Relaxed structures: HfSnS4

In HfSnS4, one S atom in 16 (next to 2 Hf and 1 Sn) was replaced by As or Br. All runs used one cell of 24 atoms, in which the atoms and the lattice relaxed.

HfSnS4 (Imma), relaxed in r2SCAN (VASP):
{"group": "Imma", "cell": {"a": 7.302, "b": 7.347, "c": 10.5}, "sites": [["Hf", "4c", 0.25, 0.25, 0.25], ["S", "8h", 0, 0.0094, 0.2509], ["S", "8i", 0.244, 0.25, 0.4962], ["Sn", "4b", 0, 0, 0.5]]}

Br substituting for S (next to 2 Hf and 1 Sn) in HfSnS4 (Imma), 1 in 16, relaxed in r2SCAN (VASP):
24
Lattice="-7.3432 0 0 0 -7.345 0.0605 0 -0.0865 10.7069" pbc="T T T"
S -5.487 -1.825 0.114
S -1.857 -1.825 0.114
Br 0 -3.756 2.558
S -3.672 -3.576 2.645
Hf -5.428 -1.757 2.674
Hf -1.915 -1.757 2.674
S 0 -0.111 2.729
S -3.672 -0.026 2.663
S -5.551 -1.911 5.225
S -1.792 -1.911 5.225
Sn 0 -7.382 5.423
S -5.543 -5.524 5.515
S -1.801 -5.524 5.515
Sn 0 -3.7 5.668
S 0 -7.359 8.025
S -3.672 -7.382 8.086
Hf -5.494 -5.61 8.087
Hf -1.85 -5.61 8.087
S -3.672 -3.829 8.107
S 0 -3.802 8.161
S -5.48 -5.614 10.648
S -1.863 -5.614 10.648
Sn -3.672 -0.1 10.613
Sn -3.672 -3.76 10.711

Br substituting for S (next to 2 Hf and 1 Sn) in HfSnS4 (Imma), 1 in 16, relaxed in PBE (GPAW):
24
Lattice="-7.3945 0 0 0 -7.4388 0.0641 0 -0.0919 10.8181" pbc="T T T"
S -5.521 -1.841 0.123
S -1.874 -1.841 0.123
Br 0 -3.786 2.569
S -3.697 -3.607 2.67
Hf -5.464 -1.774 2.702
Hf -1.93 -1.774 2.702
S -3.697 -0.033 2.702
S 0 -0.121 2.76
S -5.597 -1.949 5.271
S -1.798 -1.949 5.271
Sn 0 -0.047 5.423
S -5.586 -5.599 5.586
S -1.808 -5.599 5.586
Sn 0 -3.757 5.741
S 0 -7.446 8.113
S -3.697 -7.471 8.167
Hf -5.531 -5.687 8.174
Hf -1.863 -5.687 8.174
S -3.697 -3.895 8.192
S 0 -3.866 8.254
Sn -3.697 -0.105 10.712
S -5.513 -5.691 10.753
S -1.881 -5.691 10.753
Sn -3.697 -3.809 10.823
